Relaxed structures: Ba4Y3LuO10

Biaxial strain was applied to Ba4Y3LuO10 in the (010) plane. Positive strain is tensile. Indices refer to the conventional cell of the ordered crystal (Cm). The atoms and the rest of the lattice relaxed, so that the only stress is the imposed one.

Ba4Y3LuO10 (Cm), relaxed in r2SCAN:
{"group": "Cm", "cell": {"a": 8.931, "b": 16.611, "c": 6.218, "beta": 134.11}, "sites": [["Ba", "4b", 0.2255, 0.3576, 0.9721], ["Ba", "4b", 0.2743, 0.1424, 0.0225], ["Lu", "2a", 0.1818, 0, 0.3985], ["O", "2a", 0.1143, 0, 0.9995], ["O", "2a", 0.3924, 0.5, 0.2688], ["O", "4b", 0.0045, 0.2368, 0.007], ["O", "4b", 0.1773, 0.3876, 0.4613], ["O", "4b", 0.3215, 0.11, 0.6044], ["O", "4b", 0.4941, 0.2637, 0.4968], ["Y", "2a", 0.3185, 0.5, 0.5358], ["Y", "4b", 0.2494, 0.2493, 0.5054]]}

Ba4Y3LuO10 (Cm), -1% biaxial strain in the (010) plane, relaxed in r2SCAN:
{"group": "Cm", "cell": {"a": 8.842, "b": 16.773, "c": 6.156, "beta": 134.11}, "sites": [["Ba", "4b", 0.2281, 0.1425, 0.9789], ["Ba", "4b", 0.2722, 0.3574, 0.0242], ["Lu", "2a", 0.3162, 0, 0.5992], ["O", "2a", 0.11, 0.5, 0.7357], ["O", "2a", 0.3836, 0, 0.0007], ["O", "4b", 0.0057, 0.2637, 0.5027], ["O", "4b", 0.1804, 0.1103, 0.398], ["O", "4b", 0.3207, 0.3872, 0.5379], ["O", "4b", 0.4956, 0.2368, 0.9929], ["Y", "2a", 0.184, 0.5, 0.4661], ["Y", "4b", 0.2505, 0.2494, 0.4938]]}

Ba4Y3LuO10 (Cm), -1% biaxial strain in the (010) plane, relaxed in PBEsol:
{"group": "Cm", "cell": {"a": 8.781, "b": 16.585, "c": 6.11, "beta": 134.08}, "sites": [["Ba", "4b", 0.2277, 0.1427, 0.9796], ["Ba", "4b", 0.2725, 0.3573, 0.026], ["Lu", "2a", 0.316, 0, 0.5987], ["O", "2a", 0.1117, 0.5, 0.7385], ["O", "2a", 0.3821, 0, 0.0007], ["O", "4b", 0.0067, 0.2646, 0.5052], ["O", "4b", 0.1777, 0.1104, 0.3921], ["O", "4b", 0.3233, 0.3872, 0.5368], ["O", "4b", 0.4946, 0.236, 0.9933], ["Y", "2a", 0.1841, 0.5, 0.4659], ["Y", "4b", 0.2505, 0.2493, 0.4943]]}

Ba4Y3LuO10 (Cm), -2% biaxial strain in the (010) plane, relaxed in r2SCAN:
{"group": "Cm", "cell": {"a": 8.753, "b": 16.942, "c": 6.094, "beta": 134.11}, "sites": [["Ba", "4b", 0.2299, 0.3573, 0.9794], ["Ba", "4b", 0.2697, 0.1426, 0.0201], ["Lu", "2a", 0.1857, 0, 0.403], ["O", "2a", 0.1189, 0, 0.9991], ["O", "2a", 0.3874, 0.5, 0.259], ["O", "4b", 0.0044, 0.2368, 0.0075], ["O", "4b", 0.1817, 0.3868, 0.4632], ["O", "4b", 0.3174, 0.1105, 0.599], ["O", "4b", 0.4945, 0.2636, 0.4979], ["Y", "2a", 0.3136, 0.5, 0.532], ["Y", "4b", 0.2495, 0.2494, 0.5071]]}

Ba4Y3LuO10 (Cm), -2% biaxial strain in the (010) plane, relaxed in PBEsol:
{"group": "Cm", "cell": {"a": 8.693, "b": 16.753, "c": 6.048, "beta": 134.08}, "sites": [["Ba", "4b", 0.2296, 0.3573, 0.9778], ["Ba", "4b", 0.2699, 0.1427, 0.0192], ["Lu", "2a", 0.186, 0, 0.4038], ["O", "2a", 0.1204, 0, 0.9993], ["O", "2a", 0.3858, 0.5, 0.2566], ["O", "4b", 0.0054, 0.2359, 0.007], ["O", "4b", 0.1789, 0.3868, 0.4639], ["O", "4b", 0.3203, 0.1107, 0.6049], ["O", "4b", 0.4934, 0.2646, 0.4953], ["Y", "2a", 0.3136, 0.5, 0.5324], ["Y", "4b", 0.2495, 0.2494, 0.5067]]}

Ba4Y3LuO10 (Cm), -3% biaxial strain in the (010) plane, relaxed in r2SCAN:
{"group": "Cm", "cell": {"a": 8.664, "b": 17.117, "c": 6.031, "beta": 134.11}, "sites": [["Ba", "4b", 0.2325, 0.1425, 0.9807], ["Ba", "4b", 0.2679, 0.3573, 0.0169], ["Lu", "2a", 0.3126, 0, 0.5949], ["O", "2a", 0.1157, 0.5, 0.7468], ["O", "2a", 0.3785, 0, 0.0012], ["O", "4b", 0.0052, 0.2636, 0.5013], ["O", "4b", 0.185, 0.1106, 0.4043], ["O", "4b", 0.3157, 0.3865, 0.5356], ["O", "4b", 0.4956, 0.2367, 0.9919], ["Y", "2a", 0.1889, 0.5, 0.47], ["Y", "4b", 0.2504, 0.2494, 0.4919]]}

Ba4Y3LuO10 (Cm), -3% biaxial strain in the (010) plane, relaxed in PBEsol:
{"group": "Cm", "cell": {"a": 8.604, "b": 16.927, "c": 5.987, "beta": 134.08}, "sites": [["Ba", "4b", 0.232, 0.3572, 0.9818], ["Ba", "4b", 0.2679, 0.1426, 0.0184], ["Lu", "2a", 0.1877, 0, 0.4058], ["O", "2a", 0.1224, 0, 0.9985], ["O", "2a", 0.3829, 0.5, 0.2514], ["O", "4b", 0.0057, 0.2356, 0.0077], ["O", "4b", 0.1813, 0.3864, 0.4647], ["O", "4b", 0.318, 0.1109, 0.6016], ["O", "4b", 0.4936, 0.2648, 0.4959], ["Y", "2a", 0.3105, 0.5, 0.5299], ["Y", "4b", 0.2497, 0.2494, 0.5078]]}

Ba4Y3LuO10 (Cm), -3% biaxial strain in the (010) plane, other dimensions held, relaxed in r2SCAN:
{"group": "Cm", "cell": {"a": 8.664, "b": 16.611, "c": 6.031, "beta": 134.11}, "sites": [["Ba", "4b", 0.232, 0.142, 0.9843], ["Ba", "4b", 0.2686, 0.358, 0.0218], ["Lu", "2a", 0.3126, 0, 0.5943], ["O", "2a", 0.1132, 0.5, 0.7419], ["O", "2a", 0.38, 0, 0.0001], ["O", "4b", 0.0069, 0.2657, 0.5058], ["O", "4b", 0.1781, 0.1106, 0.3914], ["O", "4b", 0.3227, 0.3868, 0.5359], ["O", "4b", 0.4943, 0.2349, 0.9935], ["Y", "2a", 0.1878, 0.5, 0.4685], ["Y", "4b", 0.2505, 0.2493, 0.4941]]}

Ba4Y3LuO10 (Cm), -3% biaxial strain in the (010) plane, other dimensions held, relaxed in PBEsol:
{"group": "Cm", "cell": {"a": 8.604, "b": 16.424, "c": 5.987, "beta": 134.08}, "sites": [["Ba", "4b", 0.2312, 0.3579, 0.9768], ["Ba", "4b", 0.2682, 0.1421, 0.0147], ["Lu", "2a", 0.1876, 0, 0.4063], ["O", "2a", 0.1215, 0, 0.9999], ["O", "2a", 0.3851, 0.5, 0.2554], ["O", "4b", 0.0069, 0.2338, 0.0059], ["O", "4b", 0.1745, 0.3868, 0.465], ["O", "4b", 0.3247, 0.1107, 0.6148], ["O", "4b", 0.4919, 0.2669, 0.4913], ["Y", "2a", 0.3122, 0.5, 0.5318], ["Y", "4b", 0.2495, 0.2493, 0.5055]]}
